Relaxed structures: GeSe2

In GeSe2, one Ge atom in 12 (site 1 of 2) was replaced by C, Sc or Re. All runs used one cell of 36 atoms, in which the atoms and the lattice relaxed.

C substituting for Ge (site 1 of 2) in GeSe2 (Fdd2), 1 in 12, relaxed in r2SCAN:
{"group": "C2", "cell": {"a": 12.424, "b": 7.402, "c": 23.489, "beta": 90.12}, "sites": [["C", "2a", 0, 0.9988, 0], ["Ge", "2b", 0, 0.4984, 0.5], ["Ge", "4c", 0.1089, 0.248, 0.8902], ["Ge", "4c", 0.1238, 0.7569, 0.385], ["Ge", "4c", 0.1272, 0.5075, 0.6397], ["Ge", "4c", 0.1332, 0.0073, 0.1309], ["Ge", "4c", 0.2443, 0.2329, 0.7544], ["Se", "4c", 0.0387, 0.8269, 0.0624], ["Se", "4c", 0.0498, 0.2985, 0.5748], ["Se", "4c", 0.0614, 0.8076, 0.6322], ["Se", "4c", 0.073, 0.3118, 0.1316], ["Se", "4c", 0.0877, 0.4022, 0.7322], ["Se", "4c", 0.0903, 0.8695, 0.2187], ["Se", "4c", 0.1339, 0.1369, 0.9838], ["Se", "4c", 0.1611, 0.6566, 0.4785], ["Se", "4c", 0.1809, 0.5454, 0.8863], ["Se", "4c", 0.1846, 0.0319, 0.8265], ["Se", "4c", 0.1872, 0.0578, 0.3753], ["Se", "4c", 0.2023, 0.5425, 0.3221]]}

C substituting for Ge (site 1 of 2) in GeSe2 (Fdd2), 1 in 12, relaxed in PBEsol:
{"group": "C2", "cell": {"a": 12.408, "b": 7.096, "c": 23.216, "beta": 90.2}, "sites": [["C", "2a", 0, 0.9955, 0], ["Ge", "2b", 0, 0.4939, 0.5], ["Ge", "4c", 0.1115, 0.2479, 0.8908], ["Ge", "4c", 0.1233, 0.5104, 0.6408], ["Ge", "4c", 0.1285, 0.7594, 0.3867], ["Ge", "4c", 0.1294, 0.0091, 0.1323], ["Ge", "4c", 0.2431, 0.2273, 0.7544], ["Se", "4c", 0.0345, 0.8174, 0.0637], ["Se", "4c", 0.0471, 0.285, 0.5765], ["Se", "4c", 0.0554, 0.8225, 0.6328], ["Se", "4c", 0.0689, 0.327, 0.1329], ["Se", "4c", 0.0854, 0.4067, 0.7354], ["Se", "4c", 0.0872, 0.8624, 0.2209], ["Se", "4c", 0.1346, 0.1384, 0.9866], ["Se", "4c", 0.164, 0.656, 0.4818], ["Se", "4c", 0.1834, 0.0143, 0.8272], ["Se", "4c", 0.1856, 0.5571, 0.8863], ["Se", "4c", 0.1925, 0.0731, 0.3768], ["Se", "4c", 0.2065, 0.5301, 0.3242]]}

Sc substituting for Ge (site 1 of 2) in GeSe2 (Fdd2), 1 in 12, spin-polarized, relaxed in r2SCAN:
{"group": "C2", "cell": {"a": 12.394, "b": 7.413, "c": 23.876, "beta": 90.93}, "sites": [["Ge", "2b", 0, 0.564, 0.5], ["Ge", "4c", 0.1208, 0.5586, 0.6404], ["Ge", "4c", 0.1286, 0.8141, 0.3891], ["Ge", "4c", 0.1298, 0.938, 0.1274], ["Ge", "4c", 0.139, 0.1757, 0.8888], ["Ge", "4c", 0.2415, 0.2668, 0.747], ["Sc", "2a", 0, 0.9866, 0], ["Se", "4c", 0.0418, 0.3588, 0.5738], ["Se", "4c", 0.0524, 0.219, 0.0941], ["Se", "4c", 0.0559, 0.8594, 0.6336], ["Se", "4c", 0.0571, 0.7182, 0.069], ["Se", "4c", 0.086, 0.4487, 0.7313], ["Se", "4c", 0.0956, 0.9127, 0.2242], ["Se", "4c", 0.1602, 0.7303, 0.4834], ["Se", "4c", 0.1837, 0.487, 0.8883], ["Se", "4c", 0.1894, 0.0244, 0.8058], ["Se", "4c", 0.1933, 0.1113, 0.3747], ["Se", "4c", 0.2017, 0.9969, 0.9619], ["Se", "4c", 0.211, 0.5937, 0.3325]]}

Sc substituting for Ge (site 1 of 2) in GeSe2 (Fdd2), 1 in 12, spin-polarized, relaxed in PBEsol:
{"group": "C2", "cell": {"a": 12.329, "b": 7.191, "c": 23.473, "beta": 90.8}, "sites": [["Ge", "2b", 0, 0.5581, 0.5], ["Ge", "4c", 0.1185, 0.5654, 0.6416], ["Ge", "4c", 0.1269, 0.929, 0.1281], ["Ge", "4c", 0.135, 0.8221, 0.3925], ["Ge", "4c", 0.1397, 0.1688, 0.8884], ["Ge", "4c", 0.2426, 0.2683, 0.7476], ["Sc", "2a", 0, 0.9836, 0], ["Se", "4c", 0.0387, 0.3484, 0.5766], ["Se", "4c", 0.0477, 0.8731, 0.6353], ["Se", "4c", 0.0516, 0.2193, 0.0933], ["Se", "4c", 0.0615, 0.7016, 0.0659], ["Se", "4c", 0.0839, 0.8914, 0.2256], ["Se", "4c", 0.0981, 0.487, 0.7389], ["Se", "4c", 0.1639, 0.7272, 0.4879], ["Se", "4c", 0.1851, 0.4902, 0.8857], ["Se", "4c", 0.1852, 0.0102, 0.8036], ["Se", "4c", 0.1977, 0.1314, 0.3799], ["Se", "4c", 0.2035, 0.9872, 0.9637], ["Se", "4c", 0.2257, 0.5973, 0.3369]]}

Re substituting for Ge (site 1 of 2) in GeSe2 (Fdd2), 1 in 12, spin-polarized, relaxed in r2SCAN:
{"group": "C2", "cell": {"a": 12.467, "b": 7.319, "c": 23.921, "beta": 90.46}, "sites": [["Ge", "2b", 0, 0.5324, 0.5], ["Ge", "4c", 0.1229, 0.5372, 0.6389], ["Ge", "4c", 0.1257, 0.7901, 0.3883], ["Ge", "4c", 0.1261, 0.9577, 0.131], ["Ge", "4c", 0.1414, 0.209, 0.892], ["Ge", "4c", 0.2481, 0.2637, 0.7484], ["Re", "2a", 0, 0.9866, 0], ["Se", "4c", 0.0459, 0.3286, 0.5739], ["Se", "4c", 0.0469, 0.2214, 0.0839], ["Se", "4c", 0.0515, 0.7486, 0.0653], ["Se", "4c", 0.0583, 0.8413, 0.6309], ["Se", "4c", 0.0874, 0.4282, 0.7299], ["Se", "4c", 0.0939, 0.9301, 0.2282], ["Se", "4c", 0.1602, 0.6958, 0.4811], ["Se", "4c", 0.188, 0.5204, 0.8838], ["Se", "4c", 0.1884, 0.0596, 0.9752], ["Se", "4c", 0.1924, 0.0913, 0.3768], ["Se", "4c", 0.2016, 0.0341, 0.8147], ["Se", "4c", 0.2035, 0.5721, 0.3277]]}

Re substituting for Ge (site 1 of 2) in GeSe2 (Fdd2), 1 in 12, spin-polarized, relaxed in PBEsol:
{"group": "C2", "cell": {"a": 12.387, "b": 7.104, "c": 23.623, "beta": 90.34}, "sites": [["Ge", "2b", 0, 0.5271, 0.5], ["Ge", "4c", 0.1202, 0.545, 0.6394], ["Ge", "4c", 0.1208, 0.9487, 0.1338], ["Ge", "4c", 0.1329, 0.7977, 0.3922], ["Ge", "4c", 0.1446, 0.2025, 0.8915], ["Ge", "4c", 0.2483, 0.2656, 0.7478], ["Re", "2a", 0, 0.9787, 0], ["Se", "4c", 0.0428, 0.3186, 0.5764], ["Se", "4c", 0.0441, 0.2159, 0.082], ["Se", "4c", 0.05, 0.8558, 0.6312], ["Se", "4c", 0.0516, 0.7316, 0.0652], ["Se", "4c", 0.0811, 0.9056, 0.2312], ["Se", "4c", 0.0991, 0.4736, 0.7368], ["Se", "4c", 0.1646, 0.6924, 0.4858], ["Se", "4c", 0.1901, 0.0539, 0.9777], ["Se", "4c", 0.1916, 0.5236, 0.88], ["Se", "4c", 0.1966, 0.1111, 0.3821], ["Se", "4c", 0.1983, 0.0198, 0.8121], ["Se", "4c", 0.2198, 0.5749, 0.333]]}
